Relaxed structures: TaSiC2

Films of TaSiC2 with (11-20) faces were cut to different thicknesses. Each has the bulk's composition, and bare surfaces. Indices refer to the conventional cell of the ordered crystal (P63mc). The in-plane lattice was held at the bulk's, and all atoms relaxed.

The (11-20) surface of TaSiC2 (P63mc), 4.8 Å film, relaxed in PBE (VASP):
24
Lattice="11.1302 0 0 0 5.5638 0 0 0 16.2118" pbc="T T F"
C 5.331 2.114 6.429
C 10.896 3.45 6.429
Ta 6.453 0.531 6.67
C 8.223 1.571 6.717
C 2.657 3.993 6.717
Ta 0.888 5.032 6.67
Si 3.621 2.463 6.836
Si 9.186 3.1 6.836
Si 9.054 0.542 8.106
C 10.95 0.683 8.106
C 2.791 1.279 8.106
Ta 0.871 2.605 8.106
Ta 6.436 2.959 8.106
C 8.356 4.285 8.106
C 5.385 4.88 8.106
Si 3.489 5.022 8.106
Si 3.621 2.463 9.376
Si 9.186 3.1 9.376
Ta 6.453 0.531 9.542
C 8.223 1.571 9.495
C 2.657 3.993 9.495
Ta 0.888 5.032 9.542
C 5.331 2.114 9.783
C 10.896 3.45 9.783

The (11-20) surface of TaSiC2 (P63mc), 6.4 Å film, relaxed in PBE (VASP):
32
Lattice="11.1302 0 0 0 5.5638 0 0 0 17.8177" pbc="T T F"
C 5.416 2.772 6.432
C 10.981 2.792 6.432
Ta 6.289 0.983 6.579
Ta 0.724 4.581 6.579
C 8.305 1.013 6.702
C 2.74 4.551 6.702
Si 9.246 2.554 6.871
Si 3.68 3.009 6.871
C 10.927 0.146 8.02
C 5.362 5.418 8.02
Si 3.449 0.002 8.092
C 2.898 1.837 8.082
Ta 0.752 2.008 8.147
Ta 6.317 3.556 8.147
C 8.463 3.727 8.082
Si 9.014 5.562 8.092
Ta 6.317 0.774 9.671
C 8.463 0.945 9.735
Si 3.449 2.783 9.726
Si 9.014 2.78 9.726
C 2.898 4.619 9.735
Ta 0.752 4.789 9.671
C 5.362 2.636 9.798
C 10.927 2.928 9.798
Si 3.68 0.228 10.946
Si 9.246 5.336 10.946
C 2.74 1.769 11.115
C 8.305 3.795 11.115
Ta 0.724 1.799 11.238
Ta 6.289 3.764 11.238
C 10.981 0.01 11.386
C 5.416 5.554 11.386

The (11-20) surface of TaSiC2 (P63mc), 8.0 Å film, relaxed in PBE (VASP):
40
Lattice="11.1302 0 0 0 5.5638 0 0 0 19.4236" pbc="T T F"
C 5.395 2.737 6.396
C 10.961 2.826 6.396
Ta 6.297 0.958 6.552
Ta 0.732 4.606 6.552
C 8.303 1.029 6.714
C 2.738 4.535 6.714
Si 9.234 2.578 6.895
Si 3.669 2.986 6.895
C 10.958 0.134 8.032
C 5.393 5.43 8.032
Si 9.027 0.021 8.12
C 2.896 1.811 8.133
Ta 0.737 1.999 8.068
Ta 6.303 3.565 8.068
C 8.461 3.753 8.133
Si 3.462 5.542 8.12
Ta 6.317 0.815 9.712
C 8.471 0.92 9.712
C 5.386 2.683 9.712
Si 3.461 2.784 9.712
Si 9.026 2.78 9.712
C 10.951 2.881 9.712
C 2.906 4.644 9.712
Ta 0.752 4.748 9.712
Si 9.027 0.021 11.304
C 2.896 1.811 11.29
C 8.461 3.753 11.29
Si 3.462 5.542 11.304
C 10.958 0.134 11.392
Ta 0.737 1.999 11.355
Ta 6.303 3.565 11.355
C 5.393 5.43 11.392
Si 9.234 2.578 12.529
Si 3.669 2.986 12.529
C 8.303 1.029 12.71
C 2.738 4.535 12.71
Ta 6.297 0.958 12.871
Ta 0.732 4.606 12.871
C 5.395 2.737 13.028
C 10.961 2.826 13.028
